Relaxed structures: TaSiC2

Films of TaSiC2 with (11-20) faces were cut to different thicknesses. Each has the bulk's composition, and bare surfaces. Indices refer to the conventional cell of the ordered crystal (P63mc). The in-plane lattice was held at the bulk's, and all atoms relaxed.

The (11-20) surface of TaSiC2 (P63mc), 4.8 Å film, relaxed in PBEsol (VASP):
24
Lattice="11.0503 0 0 0 5.5246 0 0 0 16.1882" pbc="T T F"
C 5.767 2.005 6.447
C 0.242 3.52 6.447
Ta 4.6 0.463 6.681
C 2.903 1.621 6.727
C 8.428 3.904 6.727
Ta 10.125 5.061 6.681
Si 7.476 2.372 6.823
Si 1.951 3.153 6.823
Si 2.048 0.603 8.094
C 0.167 0.738 8.094
C 8.313 1.201 8.094
Ta 10.172 2.644 8.094
Ta 4.647 2.881 8.094
C 2.788 4.323 8.094
C 5.692 4.787 8.094
Si 7.573 4.922 8.094
Si 7.476 2.372 9.365
Si 1.951 3.153 9.365
Ta 4.6 0.463 9.508
C 2.903 1.621 9.461
C 8.428 3.904 9.461
Ta 10.125 5.061 9.508
C 5.767 2.005 9.741
C 0.242 3.52 9.741

The (11-20) surface of TaSiC2 (P63mc), 6.4 Å film, relaxed in PBEsol (VASP):
32
Lattice="11.0503 0 0 0 5.5246 0 0 0 17.7824" pbc="T T F"
C 5.661 2.739 6.424
C 0.136 2.786 6.424
Ta 4.81 0.951 6.575
Ta 10.335 4.573 6.575
C 2.808 1.007 6.689
C 8.333 4.518 6.689
Si 1.864 2.539 6.869
Si 7.389 2.986 6.869
C 0.205 0.164 8.014
C 5.73 5.361 8.014
Si 2.109 0.001 8.083
C 8.177 1.821 8.071
Ta 10.301 2.008 8.136
Ta 4.776 3.517 8.136
C 2.652 3.703 8.071
Si 7.634 5.523 8.083
Ta 4.776 0.755 9.647
Ta 10.301 4.77 9.647
C 2.652 0.941 9.712
Si 2.109 2.764 9.7
Si 7.634 2.761 9.7
C 8.177 4.584 9.712
C 5.73 2.598 9.768
C 0.205 2.926 9.768
Si 7.389 0.224 10.913
Si 1.864 5.301 10.913
C 8.333 1.755 11.093
C 2.808 3.769 11.093
Ta 10.335 1.811 11.208
Ta 4.81 3.714 11.208
C 0.136 0.024 11.358
C 5.661 5.501 11.358

The (11-20) surface of TaSiC2 (P63mc), 8.0 Å film, relaxed in PBEsol (VASP):
40
Lattice="11.0503 0 0 0 5.5246 0 0 0 19.3765" pbc="T T F"
C 5.681 2.709 6.389
C 0.156 2.816 6.389
Ta 4.802 0.931 6.545
Ta 10.327 4.594 6.545
C 2.809 1.019 6.7
C 8.334 4.505 6.7
Si 1.875 2.559 6.892
Si 7.4 2.965 6.892
C 0.172 0.145 8.024
C 5.697 5.379 8.024
Si 2.093 0.021 8.108
C 8.178 1.797 8.12
Ta 10.315 1.996 8.058
Ta 4.79 3.528 8.058
C 2.653 3.727 8.12
Si 7.618 5.503 8.108
Ta 4.781 0.8 9.688
C 2.646 0.915 9.688
C 5.705 2.652 9.688
Si 2.096 2.76 9.688
Si 7.621 2.765 9.688
C 0.18 2.873 9.688
C 8.171 4.61 9.688
Ta 10.306 4.725 9.688
Si 2.093 0.021 11.269
C 8.178 1.797 11.257
Ta 10.315 1.996 11.318
Ta 4.79 3.528 11.318
C 2.653 3.727 11.257
Si 7.618 5.503 11.269
C 0.172 0.145 11.352
C 5.697 5.379 11.352
Si 1.875 2.559 12.484
Si 7.4 2.965 12.484
C 2.809 1.019 12.676
C 8.334 4.505 12.676
Ta 4.802 0.931 12.831
Ta 10.327 4.594 12.831
C 5.681 2.709 12.987
C 0.156 2.816 12.987
